Relaxed structures: MoSiC2

One point defect at a time was put into strained MoSiC2: C-on-Si antisite; F interstitial. The perfect cell has 32 atoms. Its lattice was held, and the atoms relaxed.

MoSiC2 (P-4m2), under +1% of biaxial strain in the (001) plane (on the ordered crystal's own axes), relaxed in PBE (GPAW):
{"group": "P-4m2", "cell": {"a": 3.172, "c": 4.768}, "sites": [["C", "2g", 0, 0.5, 0.7701], ["Mo", "1d", 0, 0, 0.5], ["Si", "1b", 0.5, 0.5, 0]]}

A neutral C-on-Si antisite in MoSiC2 (P-4m2), under +1% of biaxial strain in the (001) plane (on the ordered crystal's own axes), 32-atom cell, relaxed in PBE (GPAW):
{"group": "I-42m", "cell": {"a": 8.971, "c": 9.536}, "sites": [["C", "2a", 0, 0, 0], ["C", "8i", 0.1052, 0.1052, 0.0945], ["C", "8i", 0.1348, 0.1348, 0.6128], ["C", "16j", 0.113, 0.3657, 0.8799], ["Mo", "16j", 0.0185, 0.2349, 0.2613], ["Si", "2b", 0, 0, 0.5], ["Si", "4c", 0, 0.5, 0], ["Si", "8i", 0.2367, 0.2367, 0.991]]}

A neutral F interstitial in MoSiC2 (P-4m2), under +1% of biaxial strain in the (001) plane (on the ordered crystal's own axes), 32-atom cell, relaxed in PBE (GPAW):
{"group": "I-42m", "cell": {"a": 8.971, "c": 9.536}, "sites": [["C", "8i", 0.1263, 0.1263, 0.8693], ["C", "8i", 0.1315, 0.1315, 0.3472], ["C", "16j", 0.1188, 0.3728, 0.6324], ["F", "2b", 0, 0, 0.5], ["Mo", "8f", 0, 0.2558, 0], ["Mo", "8g", 0, 0.241, 0.5], ["Si", "4d", 0, 0.5, 0.25], ["Si", "4e", 0, 0, 0.2371], ["Si", "8i", 0.2449, 0.2449, 0.7435]]}
